Relaxed structures: MgZnO2

The amount of In in strained MgZnO2 was varied, by putting it in place of one Mg atom in cells of 32 and 16 atoms. In each cell the atoms and the lattice normal to the strained plane relaxed.

In substituting for Mg in MgZnO2 (P-4m2), under +2% of biaxial strain in the (001) plane, 12.5% In, relaxed in PBE (VASP):
{"group": "I-42m", "cell": {"a": 9.475, "c": 9.032}, "sites": [["In", "2a", 0, 0, 0], ["Mg", "2b", 0, 0, 0.5], ["Mg", "4c", 0, 0.5, 0], ["Mg", "8i", 0.2469, 0.2469, 0.4977], ["O", "8i", 0.1242, 0.1242, 0.6223], ["O", "8i", 0.1325, 0.1325, 0.1306], ["O", "16j", 0.1242, 0.3751, 0.8787], ["Zn", "16j", 0.0029, 0.2541, 0.746]]}

In substituting for Mg in MgZnO2 (P-4m2), under +2% of biaxial strain in the (001) plane, 25% In, relaxed in PBE (VASP):
{"group": "I-4m2", "cell": {"a": 6.7, "c": 9.256}, "sites": [["In", "2a", 0, 0, 0], ["Mg", "2b", 0, 0, 0.5], ["Mg", "4f", 0, 0.5, 0.0014], ["O", "8i", 0, 0.2506, 0.3788], ["O", "8i", 0, 0.2624, 0.8701], ["Zn", "8h", 0.2452, 0.2548, 0.25]]}
